Relaxed structures: CoZnSn

The outermost plane of Co on both faces of a (100) film of CoZnSn was replaced by Mn, Fe or Cu. The film has 15 atoms in its cell. They relaxed, at the in-plane lattice that an earlier step gave it.

A (100) film of CoZnSn, about 10 Å thick (on the ordered crystal's own axes), relaxed in PBEsol:
15
Lattice="5.0201 -0.0007 0 -1.5896 4.7618 0 0 0 21.2718" pbc="T T F"
Sn 3.633 2.898 6.326
Zn 1.771 0.78 6.61
Co 4.35 0.533 6.68
Co -0.893 4.239 8.508
Zn 0.079 1.854 8.583
Sn 1.574 4.243 8.619
Co 4.295 0.52 10.636
Zn 1.678 0.739 10.636
Sn 3.616 2.9 10.636
Zn 0.079 1.854 12.689
Sn 1.574 4.243 12.653
Co -0.893 4.239 12.764
Co 4.35 0.533 14.591
Zn 1.771 0.78 14.661
Sn 3.633 2.898 14.946

A (100) film of CoZnSn, about 10 Å thick (on the ordered crystal's own axes), relaxed in r2SCAN:
15
Lattice="5.0201 -0.0007 0 -1.5896 4.7618 0 0 0 21.2718" pbc="T T F"
Sn 3.639 2.896 6.266
Co 4.352 0.531 6.628
Zn 1.77 0.761 6.551
Co -0.887 4.23 8.474
Zn 0.058 1.847 8.551
Sn 1.579 4.275 8.596
Co 4.286 0.528 10.636
Zn 1.673 0.727 10.636
Sn 3.633 2.918 10.636
Zn 0.058 1.847 12.72
Sn 1.579 4.275 12.676
Co -0.887 4.23 12.798
Co 4.352 0.531 14.644
Zn 1.77 0.761 14.721
Sn 3.639 2.896 15.006

A (100) film of CoZnSn, about 10 Å thick (on the ordered crystal's own axes), with Mn for the outermost Co, spin-polarized, relaxed in PBEsol:
15
Lattice="5.0201 -0.0007 0 -1.5896 4.7618 0 0 0 21.6216" pbc="T T F"
Sn 3.957 2.858 6.367
Mn 4.429 0.393 6.711
Zn 1.824 1.064 6.944
Co -0.996 4.257 8.657
Zn -0.018 1.845 8.816
Sn 1.49 4.18 8.771
Co 4.188 0.496 10.811
Zn 1.587 0.686 10.811
Sn 3.468 2.875 10.811
Zn -0.018 1.845 12.805
Sn 1.49 4.18 12.851
Co -0.996 4.257 12.964
Zn 1.824 1.064 14.677
Mn 4.429 0.393 14.91
Sn 3.957 2.858 15.254

A (100) film of CoZnSn, about 10 Å thick (on the ordered crystal's own axes), with Fe for the outermost Co, spin-polarized, relaxed in PBEsol:
15
Lattice="5.0201 -0.0007 0 -1.5896 4.7618 0 0 0 21.6216" pbc="T T F"
Sn 3.826 2.857 6.419
Fe 4.44 0.436 6.813
Zn 1.818 0.927 6.845
Co -0.969 4.273 8.67
Zn 0.015 1.869 8.807
Sn 1.513 4.207 8.774
Co 4.223 0.512 10.811
Zn 1.614 0.718 10.811
Sn 3.492 2.886 10.811
Zn 0.015 1.869 12.814
Sn 1.513 4.207 12.848
Co -0.969 4.273 12.952
Fe 4.44 0.436 14.809
Zn 1.818 0.927 14.776
Sn 3.826 2.857 15.202

A (100) film of CoZnSn, about 10 Å thick (on the ordered crystal's own axes), with Fe for the outermost Co, spin-polarized, relaxed in r2SCAN (doubtful):
15
Lattice="5.0201 -0.0007 0 -1.5896 4.7618 0 0 0 21.6216" pbc="T T F"
Sn 3.96 2.805 6.233
Fe 4.467 0.357 6.671
Zn 1.823 1.072 6.83
Co -1.01 4.254 8.561
Zn -0.028 1.853 8.773
Sn 1.48 4.214 8.774
Co 4.199 0.521 10.811
Zn 1.58 0.729 10.811
Sn 3.455 2.893 10.811
Zn -0.028 1.853 12.848
Sn 1.48 4.214 12.847
Co -1.01 4.254 13.061
Zn 1.823 1.072 14.792
Fe 4.467 0.357 14.951
Sn 3.96 2.805 15.389

A (100) film of CoZnSn, about 10 Å thick (on the ordered crystal's own axes), with Cu for the outermost Co, relaxed in PBEsol:
15
Lattice="5.0201 -0.0007 0 -1.5896 4.7618 0 0 0 21.6216" pbc="T T F"
Sn 3.731 2.965 6.426
Cu 4.362 0.568 6.752
Zn 1.777 1.019 7.021
Sn 1.585 4.096 8.742
Co -0.894 4.216 8.74
Zn 0.025 1.811 8.817
Co 4.25 0.443 10.811
Zn 1.665 0.646 10.811
Sn 3.529 2.817 10.811
Zn 0.025 1.811 12.804
Sn 1.585 4.096 12.88
Co -0.894 4.216 12.882
Zn 1.777 1.019 14.6
Cu 4.362 0.568 14.87
Sn 3.731 2.965 15.196

A (100) film of CoZnSn, about 10 Å thick (on the ordered crystal's own axes), with Cu for the outermost Co, relaxed in r2SCAN:
15
Lattice="5.0201 -0.0007 0 -1.5896 4.7618 0 0 0 21.6216" pbc="T T F"
Sn 3.707 2.955 6.373
Cu 4.355 0.565 6.703
Zn 1.768 0.968 6.943
Sn 1.593 4.135 8.738
Co -0.887 4.211 8.706
Zn 0.028 1.816 8.772
Co 4.256 0.465 10.811
Zn 1.667 0.648 10.811
Sn 3.566 2.841 10.811
Zn 0.028 1.816 12.85
Sn 1.593 4.135 12.884
Co -0.887 4.211 12.916
Zn 1.768 0.968 14.679
Cu 4.355 0.565 14.918
Sn 3.707 2.955 15.248
